Relaxed structures: VNbCSn

One point defect at a time was put into VNbCSn: V vacancy; Nb vacancy. The perfect cell has 32 atoms. Its lattice was held, and the atoms relaxed.

A neutral V vacancy in VNbCSn (P-6m2), 32-atom cell, relaxed in r2SCAN:
{"group": "P3m1", "cell": {"a": 6.346, "c": 13.432}, "sites": [["C", "1c", "2/3", "1/3", 0.2317], ["C", "1c", "2/3", "1/3", 0.7647], ["C", "3d", 0.167, 0.334, 0.7656], ["C", "3d", 0.1697, 0.3393, 0.2357], ["Nb", "1b", "1/3", "2/3", 0.3329], ["Nb", "1b", "1/3", "2/3", 0.674], ["Nb", "3d", 0.3257, 0.1628, 0.3191], ["Nb", "3d", 0.3326, 0.1663, 0.6747], ["Sn", "1a", 0, 0, 0.4993], ["Sn", "1b", "1/3", "2/3", 0.0009], ["Sn", "3d", 0.3314, 0.1657, 0.0021], ["Sn", "3d", 0.5022, 0.0044, 0.4989], ["V", "1a", 0, 0, 0.8381], ["V", "3d", 0.0092, 0.5046, 0.1671], ["V", "3d", 0.5009, 0.0018, 0.835]]}

A neutral V vacancy in VNbCSn (P-6m2), 32-atom cell, relaxed in PBEsol:
{"group": "P3m1", "cell": {"a": 6.291, "c": 13.372}, "sites": [["C", "1c", "2/3", "1/3", 0.2312], ["C", "1c", "2/3", "1/3", 0.765], ["C", "3d", 0.1669, 0.3339, 0.7658], ["C", "3d", 0.1686, 0.3372, 0.2341], ["Nb", "1b", "1/3", "2/3", 0.3334], ["Nb", "1b", "1/3", "2/3", 0.6743], ["Nb", "3d", 0.3267, 0.1634, 0.32], ["Nb", "3d", 0.3328, 0.1664, 0.6749], ["Sn", "1a", 0, 0, 0.4994], ["Sn", "1b", "1/3", "2/3", 0.0002], ["Sn", "3d", 0.3306, 0.1653, 0.0028], ["Sn", "3d", 0.5019, 0.0039, 0.499], ["V", "1a", 0, 0, 0.8386], ["V", "3d", 0.0109, 0.5054, 0.1655], ["V", "3d", 0.5008, 0.0016, 0.8359]]}

A neutral Nb vacancy in VNbCSn (P-6m2), 32-atom cell, relaxed in r2SCAN:
{"group": "P3m1", "cell": {"a": 6.346, "c": 13.432}, "sites": [["C", "1b", "1/3", "2/3", 0.2363], ["C", "1b", "1/3", "2/3", 0.7659], ["C", "3d", 0.3326, 0.1663, 0.2366], ["C", "3d", 0.3332, 0.1666, 0.7653], ["Nb", "1a", 0, 0, 0.6727], ["Nb", "3d", 0.0007, 0.5004, 0.6751], ["Nb", "3d", 0.5021, 0.0043, 0.3203], ["Sn", "1a", 0, 0, 0.0005], ["Sn", "1c", "2/3", "1/3", 0.4977], ["Sn", "3d", 0.0021, 0.5011, 0.0014], ["Sn", "3d", 0.1643, 0.3287, 0.4969], ["V", "1c", "2/3", "1/3", 0.16], ["V", "1c", "2/3", "1/3", 0.8369], ["V", "3d", 0.158, 0.316, 0.17], ["V", "3d", 0.1663, 0.3325, 0.836]]}

A neutral Nb vacancy in VNbCSn (P-6m2), 32-atom cell, relaxed in PBEsol:
{"group": "P3m1", "cell": {"a": 6.291, "c": 13.372}, "sites": [["C", "1b", "1/3", "2/3", 0.2359], ["C", "1b", "1/3", "2/3", 0.7657], ["C", "3d", 0.3304, 0.1652, 0.2375], ["C", "3d", 0.3333, 0.1666, 0.7652], ["Nb", "1a", 0, 0, 0.6729], ["Nb", "3d", 0.0007, 0.5003, 0.6749], ["Nb", "3d", 0.5021, 0.0041, 0.3208], ["Sn", "1a", 0, 0, 0.0003], ["Sn", "1c", "2/3", "1/3", 0.4979], ["Sn", "3d", 0.0016, 0.5008, 0.0015], ["Sn", "3d", 0.1642, 0.3285, 0.4964], ["V", "1c", "2/3", "1/3", 0.1601], ["V", "1c", "2/3", "1/3", 0.8372], ["V", "3d", 0.1586, 0.3172, 0.169], ["V", "3d", 0.1663, 0.3326, 0.8364]]}
